Relaxed structures: In2PAs

Films of In2PAs with (11-20) faces were cut to different thicknesses. Each has the bulk's composition, and bare surfaces. The in-plane lattice was held at the bulk's, and all atoms relaxed.

The (11-20) surface of In2PAs (P3m1), 4.3 Å film, relaxed in PBE (GPAW):
8
Lattice="7.0287 0 0 0 7.4058 0 0 0 15.1426" pbc="T T F"
As 2.511 1.309 6.168
P 6.01 3.63 6.364
In 0.107 1.529 7.209
In 3.657 3.407 7.262
In 0.107 5.232 7.934
In 3.657 7.11 7.881
P 6.01 7.333 8.778
As 2.511 5.012 8.974

The (11-20) surface of In2PAs (P3m1), 6.4 Å film, relaxed in PBE (GPAW):
12
Lattice="7.0287 0 0 0 7.4058 0 0 0 17.2851" pbc="T T F"
As 2.613 1.033 6.214
P 6.115 3.846 6.349
In 0.142 1.61 6.897
In 3.694 3.335 6.858
P 6.047 0.026 8.643
In 3.401 0.108 8.643
As 2.512 4.949 8.643
In 6.799 4.894 8.643
In 0.142 1.61 10.388
In 3.694 3.335 10.427
P 6.115 3.846 10.936
As 2.613 1.033 11.071

The (11-20) surface of In2PAs (P3m1), 8.6 Å film, relaxed in PBE (GPAW):
16
Lattice="7.0287 0 0 0 7.4058 0 0 0 19.4277" pbc="T T F"
As 2.617 1.092 6.167
P 6.126 3.794 6.384
In 0.194 1.607 7.03
In 3.725 3.316 6.992
In 3.462 0.053 8.484
In 6.866 4.927 8.568
P 6.069 0.008 8.667
As 2.544 4.951 8.694
As 2.544 1.249 10.733
P 6.069 3.711 10.761
In 6.866 1.224 10.86
In 3.462 3.756 10.944
In 0.194 5.31 12.398
In 3.725 7.019 12.436
P 6.126 0.091 13.044
As 2.617 4.794 13.26

The (11-20) surface of In2PAs (P3m1), 10.7 Å film, relaxed in PBE (GPAW):
20
Lattice="7.0287 0 0 0 7.4058 0 0 0 21.5702" pbc="T T F"
As 2.641 1.061 6.193
P 6.157 3.805 6.4
In 3.751 3.303 6.942
In 0.218 1.614 7.024
In 3.474 0.06 8.538
In 6.877 4.919 8.613
As 2.549 4.963 8.605
P 6.081 0 8.654
As 2.567 1.222 10.785
In 6.897 1.242 10.785
In 3.477 3.735 10.785
P 6.08 3.724 10.785
P 6.081 0 12.916
In 3.474 0.06 13.032
In 6.877 4.919 12.958
As 2.549 4.963 12.965
In 0.218 1.614 14.546
In 3.751 3.303 14.628
P 6.157 3.805 15.17
As 2.641 1.061 15.377
